Crystal record: Tl3Ga3SeS2Te3 (P1)

Tl3Ga3SeS2Te3 was derived from InGaSeTe (Cm; itself made from InSe by substitution) by replacing 66.7% of the Se by S in an ordered pattern, then replacing In by Tl.

Method
Our DFT code relaxed the cell in rVV10, with our DFT code's soft PAW datasets, plane waves to 420 eV, Gaussian smearing of 0.1 eV. A copy was also relaxed with the hybrid HSE06+D3(BJ) (our DFT code) and the machine-learned potential MACE-MPA-0+D3(BJ).

Computing times, on virtual CPUs of a shared AMD EPYC server
Method | k-points | One run
rVV10 (our DFT code) | 5×5×4 | 2.2 min on 2 CPUs
r2SCAN+D3(BJ) (our DFT code) | 5×5×4 | 2.6 min on 2 CPUs
HSE12 (VASP) | 3×3×2 | not given
HSE06+D3(BJ) (our DFT code) | 5×5×4 | 1.9 min on 8 CPUs
MACE-MPA-0+D3(BJ) | n/a | under 1 s on 1 CPU
One run is the wall time to compute the 12-atom cell from scratch, at fixed geometry with those k-points, plus any analysis of its bands, orbitals and charges, which differs between methods.

Spin-orbit coupling is left out of the properties listed below, though the crystal holds Te and Tl. The formation energy's elemental references include the S8 molecule. HSE06+D3(BJ) (our DFT code): In tests on layered crystals, this functional made a layer's own lattice about 1% too small, and put the layers about 3% too close. The geometry comes from the rVV10 functional, which tends to make lattice constants too large, by up to about 3%.

Structure
The crystal is triclinic (P1). Its primitive cell in extended XYZ format, in Å:
12
Lattice="-1.6121 -4.2551 4.8923 4.151 2.1225 4.9987 -5.7693 6.3832 -0.112" pbc="T T T"
Ga 0.035 -0.013 4.701
Ga -5.71 2.145 4.56
Ga 0.029 4.242 4.683
S -4.325 2.116 6.371
S -2.722 2.137 1.484
Se 1.489 -0.001 6.65
Tl 3.013 2.18 5.384
Tl -2.749 4.207 5.307
Tl -2.795 -0.009 5.263
Te -1.083 2.123 8.046
Te 0.558 2.106 3.168
Te -5.124 4.27 3.055

Properties
Property | rVV10 | HSE06+D3(BJ) | MACE-MPA-0+D3(BJ)
Band gap (eV) | 0.26 | 0.75 | n/a
Formation energy (eV/atom) | −0.289 | −0.354 | −0.286
Volume per atom (Å³) | 30.17 | 25.87 | 27.65
Bulk modulus (GPa) | n/a | n/a | 28

SCAN+rVV10 in the program VASP has no result, as its relaxation didn't settle in 14 steps.

Stability
At 0 K, rVV10 finds no imaginary vibration at the zone centre.